Crystal record: GaBAsSb (I212121)

GaBAsSb was derived from GaAlPSb (I212121; itself made from GaP by substitution) by replacing Al by B, then replacing P by As.

How was it computed?
We optimised the atoms and lattice with plane-wave HSE06 in our DFT code, keeping the symmetry. For comparison we relaxed it with r2SCAN (our DFT code) and the machine-learned potential PET-OMat-S+D3(BJ).

Computing times, on virtual CPUs of a shared AMD EPYC server
Method | k-points | One run
HSE06 (our DFT code) | 7×7×7 | 57 s on 8 CPUs
r2SCAN (our DFT code) | 7×7×7 | 88 s on 1 CPU
revTPSS (VASP) | 7×7×7 | not given
MS-PBEl (VASP) | 7×7×7 | not given
B3PW91 (VASP) | 3×3×3 | not given
PET-OMat-S+D3(BJ) | n/a | under 1 s on 1 CPU
One run is the wall time to compute the 8-atom cell from scratch, at fixed geometry with those k-points, plus any analysis of its bands, orbitals and charges, which differs between methods. Semilocal runs correct the energies, forces and stresses of B3PW91 (VASP) for a coarse k-mesh, and a single run's time leaves them out.

Spin-orbit coupling is left out of the properties listed below, though the crystal holds Sb. The hardness isn't simulated, but is estimated as 0.151 times the shear modulus, by Teter's empirical rule. In tests on known covalent crystals, that was typically within 20% of the measured hardness, and at times 50% off. It leaves out the hardening of real samples by alloying, dopants and other defects.

Where are the atoms?
The crystal is orthorhombic, I212121 (No. 24), with a = 5.470 Å, b = 5.520 Å, c = 10.681 Å. Its sites are B 4c (0, 1/4, 0.1146); As 4b (1/4, 0.446, 0); Ga 4c (0, 1/4, 0.6159); Sb 4a (0.200, 0, 1/4).

What does the calculation predict?
Property | HSE06 | r2SCAN | PET-OMat-S+D3(BJ)
Band gap (eV) | 0.91 | 0.59 | n/a
Formation energy (eV/atom) | 0.011 | 0.017 | 0.112
Volume per atom (Å³) | 20.16 | 20.25 | 20.17
Bulk modulus (GPa) | n/a | n/a | 80
Vickers hardness estimate (GPa) | n/a | n/a | 7.7

The hybrid B3PW91 in the program VASP disagrees on the band gap, giving 1.34 eV. LDA in the program VASP disagrees on the band gap, giving 0.30 eV.

What is known of its stability?
At 0 K, HSE06 finds no imaginary vibration at the zone centre.